Relaxed structures: ScHf3C2Te2

The Sc and Hf atoms of ScHf3C2Te2 were arranged in different patterns on the sites that they share. All patterns used one cell of 16 atoms with 8 of these sites, and the atoms and the lattice relaxed.

ScHf3C2Te2 (P-3m1), P-3m1 order with 17% unlike pairs, relaxed in PBEsol (VASP):
{"group": "P-3m1", "cell": {"a": 3.479, "c": 26.208}, "sites": [["C", "1a", 0, 0, 0], ["C", "1b", 0, 0, 0.5], ["C", "2c", 0, 0, 0.2523], ["Hf", "2d", "1/3", "2/3", 0.2944], ["Hf", "2d", "1/3", "2/3", 0.4562], ["Hf", "2d", "1/3", "2/3", 0.9559], ["Sc", "2d", "1/3", "2/3", 0.7943], ["Te", "2d", "1/3", "2/3", 0.1238], ["Te", "2d", "1/3", "2/3", 0.6243]]}

ScHf3C2Te2 (P-6m2), relaxed in PBEsol (VASP):
{"group": "P-6m2", "cell": {"a": 3.48, "c": 26.189}, "sites": [["C", "2i", "2/3", "1/3", 0.1246], ["C", "2i", "2/3", "1/3", 0.3766], ["Hf", "2g", 0, 0, 0.1685], ["Hf", "2h", "1/3", "2/3", 0.0806], ["Hf", "2h", "1/3", "2/3", 0.4186], ["Sc", "2g", 0, 0, 0.3299], ["Te", "1a", 0, 0, 0], ["Te", "1b", 0, 0, 0.5], ["Te", "2h", "1/3", "2/3", 0.2481]]}

ScHf3C2Te2 (P-3m1), P-3m1 order with 0% unlike pairs, relaxed in r2SCAN (VASP):
{"group": "P-3m1", "cell": {"a": 3.53, "c": 26.228}, "sites": [["C", "1a", 0, 0, 0], ["C", "1b", 0, 0, 0.5], ["C", "2c", 0, 0, 0.2489], ["Hf", "2d", "1/3", "2/3", 0.0435], ["Hf", "2d", "1/3", "2/3", 0.2051], ["Hf", "2d", "1/3", "2/3", 0.7074], ["Sc", "2d", "1/3", "2/3", 0.5448], ["Te", "2d", "1/3", "2/3", 0.3719], ["Te", "2d", "1/3", "2/3", 0.8757]]}

ScHf3C2Te2 (P-3m1), P-3m1 order with 0% unlike pairs, relaxed in PBEsol (VASP):
{"group": "P-3m1", "cell": {"a": 3.486, "c": 26.143}, "sites": [["C", "1a", 0, 0, 0], ["C", "1b", 0, 0, 0.5], ["C", "2c", 0, 0, 0.2491], ["Hf", "2d", "1/3", "2/3", 0.0438], ["Hf", "2d", "1/3", "2/3", 0.205], ["Hf", "2d", "1/3", "2/3", 0.7071], ["Sc", "2d", "1/3", "2/3", 0.5446], ["Te", "2d", "1/3", "2/3", 0.3725], ["Te", "2d", "1/3", "2/3", 0.8757]]}
